Relaxed structures: ZrSnSe4

Sheets with different numbers of (100) layers were taken from layered ZrSnSe4, stacked as in the bulk. Indices refer to the conventional cell of the ordered crystal (P2/m). On the hexagonal axes of the simpler crystal in which Zr and Sn aren't told apart, (100) is of the type {0001}. Each sheet stands free in vacuum, and its atoms and in-plane lattice relaxed.

A sheet of ZrSnSe4 (P2/m), 1 layer, relaxed in PBE+D3(BJ) (GPAW):
6
Lattice="6.684 0 0 0 3.7379 0 0 0 16.1932" pbc="T T F"
Se 2.276 0 6.486
Se 5.552 1.869 6.498
Sn 0 0 8.097
Zr 3.342 1.869 8.097
Se 4.408 0 9.707
Se 1.132 1.869 9.695
